Relaxed structures: Zn7SSe6

A uniaxial stress strained Zn7SSe6 along [100]. Positive strain is tensile. Indices refer to the conventional cell of the ordered crystal (Imm2). On the cubic axes of the simpler crystal in which S and Se aren't told apart, [100] is of the type <110>. The atoms and the rest of the lattice relaxed, so that the only stress is the imposed one.

Zn7SSe6 (Imm2), -1.2% uniaxial strain along [100], relaxed in PBEsol (VASP):
{"group": "Imm2", "cell": {"a": 3.912, "b": 27.724, "c": 5.634}, "sites": [["S", "2b", 0, 0.5, 0.7503], ["Se", "4d", 0, 0.0695, 0.7519], ["Se", "4d", 0, 0.2143, 0.7507], ["Se", "4d", 0, 0.3591, 0.7514], ["Zn", "2a", 0, 0, 0.0187], ["Zn", "4d", 0, 0.1421, 0.9955], ["Zn", "4d", 0, 0.2867, 0.996], ["Zn", "4d", 0, 0.4322, 0.995]]}

Zn7SSe6 (Imm2), +1.2% uniaxial strain along [100], relaxed in PBEsol (VASP):
{"group": "Imm2", "cell": {"a": 4.007, "b": 27.726, "c": 5.552}, "sites": [["S", "2b", 0, 0.5, 0.7484], ["Se", "4d", 0, 0.0695, 0.7498], ["Se", "4d", 0, 0.2143, 0.7484], ["Se", "4d", 0, 0.3591, 0.7493], ["Zn", "2a", 0, 0, 0.0208], ["Zn", "4d", 0, 0.1421, 0.9979], ["Zn", "4d", 0, 0.2866, 0.9982], ["Zn", "4d", 0, 0.4322, 0.9969]]}

Zn7SSe6 (Imm2), +2.4% uniaxial strain along [100], relaxed in PBEsol (VASP):
{"group": "Imm2", "cell": {"a": 4.054, "b": 27.731, "c": 5.51}, "sites": [["S", "2b", 0, 0.5, 0.2526], ["Se", "4d", 0, 0.0695, 0.2512], ["Se", "4d", 0, 0.2143, 0.2526], ["Se", "4d", 0, 0.3591, 0.2517], ["Zn", "2a", 0, 0, 0.9783], ["Zn", "4d", 0, 0.1421, 0.001], ["Zn", "4d", 0, 0.2866, 0.0008], ["Zn", "4d", 0, 0.4322, 0.0022]]}

Zn7SSe6 (Imm2), +2.4% uniaxial strain along [100], other dimensions held, relaxed in PBEsol (VASP):
{"group": "Imm2", "cell": {"a": 4.054, "b": 27.722, "c": 5.593}, "sites": [["S", "2b", 0, 0.5, 0.2522], ["Se", "4d", 0, 0.0695, 0.2511], ["Se", "4d", 0, 0.2142, 0.2526], ["Se", "4d", 0, 0.359, 0.2517], ["Zn", "2a", 0, 0, 0.979], ["Zn", "4d", 0, 0.1421, 0.001], ["Zn", "4d", 0, 0.2866, 0.0007], ["Zn", "4d", 0, 0.4322, 0.0023]]}
